Relaxed structures: Hf2ZrTiN4

In Hf2ZrTiN4, one Ti atom in 4 was replaced by Nb, Sn or W. All runs used one cell of 32 atoms, in which the atoms and the lattice relaxed.

Hf2ZrTiN4 (P2/m), relaxed in PBE (VASP):
{"group": "P2/m", "cell": {"a": 5.509, "b": 3.176, "c": 5.51, "beta": 109.54}, "sites": [["Hf", "1f", 0, 0.5, 0.5], ["Hf", "1g", 0.5, 0, 0.5], ["N", "2m", 0.2549, 0, 0.7493], ["N", "2n", 0.2569, 0.5, 0.2554], ["Ti", "1e", 0.5, 0.5, 0], ["Zr", "1a", 0, 0, 0]]}

Nb substituting for Ti in Hf2ZrTiN4 (P2/m), 1 in 4, relaxed in PBE (VASP):
{"group": "C2/m", "cell": {"a": 12.724, "b": 6.37, "c": 9.012, "beta": 90.09}, "sites": [["Hf", "2c", 0, 0, 0.5], ["Hf", "2d", 0, 0.5, 0.5], ["Hf", "4i", 0.2477, 0.5, 0.0008], ["Hf", "8j", 0.1254, 0.2503, 0.7496], ["N", "4i", 0.0033, 0, 0.7512], ["N", "4i", 0.0038, 0.5, 0.7456], ["N", "4i", 0.2465, 0, 0.7489], ["N", "4i", 0.2478, 0.5, 0.7495], ["N", "8j", 0.126, 0.2494, 0.5025], ["N", "8j", 0.1261, 0.2421, 0.9967], ["Nb", "2b", 0, 0.5, 0], ["Ti", "2a", 0, 0, 0], ["Ti", "4i", 0.2476, 0.5, 0.4988], ["Zr", "8j", 0.1247, 0.2513, 0.2496]]}

Sn substituting for Ti in Hf2ZrTiN4 (P2/m), 1 in 4, relaxed in PBE (VASP):
{"group": "C2/m", "cell": {"a": 12.805, "b": 6.454, "c": 9.068, "beta": 90.15}, "sites": [["Hf", "2c", 0, 0, 0.5], ["Hf", "2d", 0, 0.5, 0.5], ["Hf", "4i", 0.2479, 0.5, 0.9981], ["Hf", "8j", 0.127, 0.2452, 0.7454], ["N", "4i", 0.0039, 0.5, 0.7421], ["N", "4i", 0.004, 0, 0.7482], ["N", "4i", 0.2447, 0.5, 0.7503], ["N", "4i", 0.249, 0, 0.7494], ["N", "8j", 0.125, 0.2533, 0.5026], ["N", "8j", 0.1288, 0.238, 0.9961], ["Sn", "2b", 0, 0.5, 0], ["Ti", "2a", 0, 0, 0], ["Ti", "4i", 0.2442, 0, 0.4949], ["Zr", "8j", 0.1265, 0.2425, 0.2546]]}

W substituting for Ti in Hf2ZrTiN4 (P2/m), 1 in 4, relaxed in PBE (VASP):
32
Lattice="0 -6.3617 0 3.6695 3.1809 5.1874 -7.3489 0 5.1945" pbc="T T T"
N 0.922 -1.591 1.338
N -1.844 -0.018 1.342
W -0.926 -4.685 2.593
Ti -0.926 -1.737 2.593
Hf 1.836 -0.004 2.599
N -2.773 -1.591 3.848
N -0.008 -0.018 3.844
N -2.81 -4.779 3.867
N 0.042 -3.138 3.903
N 2.732 1.585 3.862
Hf -4.6 -4.78 5.19
Zr -1.842 -3.191 5.181
Zr 3.659 -3.179 5.181
Hf -4.6 -1.602 5.19
Hf 0.934 -1.577 5.208
Zr -1.842 0.002 5.192
Zr 3.66 -0.01 5.192
Hf 0.884 1.604 5.165
N -6.391 -4.779 6.513
N -3.692 -3.182 6.511
N -0.914 -1.595 6.512
N -3.698 -0.005 6.507
N 1.775 0.043 6.47
N -0.909 1.586 6.526
Ti -2.774 1.6 7.747
Hf -5.512 -3.186 7.787
Hf -0.018 -3.185 7.775
Ti -2.757 -1.581 7.821
Hf -0.019 -0.005 7.781
N -4.623 -1.595 9.042
N -1.833 -3.185 9.06
N -1.839 -0.001 9.057
